InNiCu4 (P4/mmm)

InNiCu4 was built from IrNiCu4 (P4/mmm) by replacing Ir by Co, then replacing Co by In.

r2SCAN: meta-GGA DFT (our DFT code), gave the structure
HSE06: hybrid DFT (our DFT code), relaxed for itself
SevenNet-0: machine-learned potential, relaxed for itself
LDA: plane-wave DFT (VASP), relaxed for itself

Computing times, on virtual CPUs of a shared AMD EPYC server
Method | k-points | One run
r2SCAN (our DFT code) | 16×16×4 | 77 s on 1 CPU
r2SCAN (VASP) | 16×16×4 | not given
LDA (VASP) | 16×16×4 | not given
r2SCAN (our DFT code, second run) | 16×16×4 | 57 s on 2 CPUs
HSE06 (our DFT code) | 13×13×3 | 47 s on 6 CPUs
SevenNet-0 | n/a | under 1 s on 1 CPU
One run is the wall time to compute the 6-atom cell from scratch, at fixed geometry with those k-points, plus any analysis of its bands, orbitals and charges, which differs between methods.

The cell's proportions changed by 43% as it relaxed. A machine-learned potential finds that this structure, once disturbed, distorts and gains at least 15 meV per atom. The properties listed below are for a state with no moment on Ni. HSE06 tends to make a metal's bands too wide and its moments too large, so a GGA is often nearer to measurement. The density of states is a broadened average over interpolated bands, and can be 20% or more from the value at the Fermi level itself.

The crystal is tetragonal (P4/mmm). Its primitive cell in extended XYZ format, in Å:
6
Lattice="2.9327 0 0 0 2.9327 0 0 0 9.0143" pbc="T T T"
Ni 0 0 0
Cu 0 0 2.647
Cu 0 0 6.367
Cu 1.466 1.466 1.308
Cu 1.466 1.466 7.707
In 1.466 1.466 4.507

At 0 K, r2SCAN finds no imaginary vibration at the zone centre, though PBEsol in our DFT code finds almost no stiffness against one strain. In r2SCAN it is unstable against its elements.

Property | Method and value
Formation energy (eV/atom) | r2SCAN gives 0.074, HSE06 gives 0.070, SevenNet-0 gives 0.057, LDA gives 0.060
Volume per atom (Å³) | r2SCAN gives 12.92, HSE06 gives 13.33, SevenNet-0 gives 13.42, LDA gives 12.36
Density of states at E_F (states/eV per atom) | r2SCAN gives 0.42, HSE06 gives 0.28, LDA gives 0.42
Highest phonon at Γ (cm⁻¹) | r2SCAN gives 247, HSE06 gives 234, SevenNet-0 gives 239

It has no band gap in r2SCAN. It has none in HSE06 either.